Computed properties of MoPF (P-6m2)

MoPF was built from WPCl (P-6m2; itself made from WSe2 by substitution) by replacing Cl by F, then replacing W by Mo.

VASP relaxed the cell in rev-vdW-DF2, with PBE PAW potentials (F, P, Mo_sv), a 520 eV cutoff, Gaussian smearing of 0.1 eV. That geometry also served for SCAN (VASP).

Computing times, on virtual CPUs of a shared server
Method | k-points | One run
rev-vdW-DF2 (VASP) | 15×15×3 | 76 s on 2 CPUs
SCAN (VASP) | 15×15×3 | 9.8 min on 1 CPU
One run is the wall time to compute the 6-atom cell from scratch, at fixed geometry with those k-points, plus any analysis of its bands, orbitals and charges, which differs between methods.

A machine-learned potential finds that this structure, once disturbed, distorts and gains at least 197 meV per atom. The density of states is a broadened average over interpolated bands, and can be 20% or more from the value at the Fermi level itself. The formation energy's elemental references include orthorhombic P.

The crystal is hexagonal (P-6m2). Its primitive cell in POSCAR format:
MoPF
1.0
2.8446 0 0
-1.4223 2.4635 0
0 0 12.7535
P F Mo
2 2 2
Direct
0.3333 0.6667 0.149
0.3333 0.6667 0.851
0 0 0.6209
0 0 0.3791
0.3333 0.6667 0.5
0 0 0

Property | rev-vdW-DF2 | SCAN
Formation energy (eV/atom) | −0.649 | n/a
Volume per atom (Å³) | 14.90 | n/a
Density of states at E_F (states/eV per atom) | 1.10 | 0.84

It has no band gap in rev-vdW-DF2, and the states at the Fermi level are mainly Mo d. With 19×19×4 k-points in place of 15×15×3, rev-vdW-DF2 gives a density of states at E_F of 1.01 states/eV per atom.